Relaxed structures: TaVSe5

Hydrostatic pressure was applied to TaVSe5. The atoms and the lattice relaxed at each pressure.

TaVSe5 (Pm), unstable to distortion according to a learned potential, relaxed in PBEsol (VASP):
{"group": "Pm", "cell": {"a": 6.814, "b": 3.857, "c": 7.615, "beta": 107.08}, "sites": [["Se", "1a", 0.2491, 0, 0.8334], ["Se", "1a", 0.4941, 0, 0.4923], ["Se", "1a", 0.7388, 0, 0.1765], ["Se", "1b", 0.1894, 0.5, 0.1696], ["Se", "1b", 0.8326, 0.5, 0.8279], ["Ta", "1a", 0.6038, 0, 0.8319], ["V", "1a", 0.3922, 0, 0.1683]]}

TaVSe5 (Pm), at 1 GPa, relaxed in PBEsol (VASP):
{"group": "Pm", "cell": {"a": 6.747, "b": 3.777, "c": 7.525, "beta": 109.12}, "sites": [["Se", "1a", 0.2403, 0, 0.8237], ["Se", "1a", 0.4934, 0, 0.4917], ["Se", "1a", 0.7502, 0, 0.1876], ["Se", "1b", 0.177, 0.5, 0.1646], ["Se", "1b", 0.8425, 0.5, 0.8309], ["Ta", "1a", 0.6038, 0, 0.8378], ["V", "1a", 0.3928, 0, 0.1637]]}

TaVSe5 (Pm), at 2 GPa, relaxed in PBEsol (VASP):
{"group": "Pm", "cell": {"a": 6.736, "b": 3.704, "c": 7.458, "beta": 110.28}, "sites": [["Se", "1a", 0.2353, 0, 0.8175], ["Se", "1a", 0.4929, 0, 0.4913], ["Se", "1a", 0.7566, 0, 0.1948], ["Se", "1b", 0.1701, 0.5, 0.1628], ["Se", "1b", 0.8481, 0.5, 0.8316], ["Ta", "1a", 0.6028, 0, 0.841], ["V", "1a", 0.3943, 0, 0.1611]]}

TaVSe5 (Pm), at 3 GPa, relaxed in PBEsol (VASP):
{"group": "Pm", "cell": {"a": 6.787, "b": 3.582, "c": 7.39, "beta": 111.52}, "sites": [["Se", "1a", 0.2304, 0, 0.8115], ["Se", "1a", 0.4922, 0, 0.4903], ["Se", "1a", 0.7624, 0, 0.2018], ["Se", "1b", 0.1622, 0.5, 0.1608], ["Se", "1b", 0.8552, 0.5, 0.8337], ["Ta", "1a", 0.5991, 0, 0.8439], ["V", "1a", 0.3984, 0, 0.158]]}
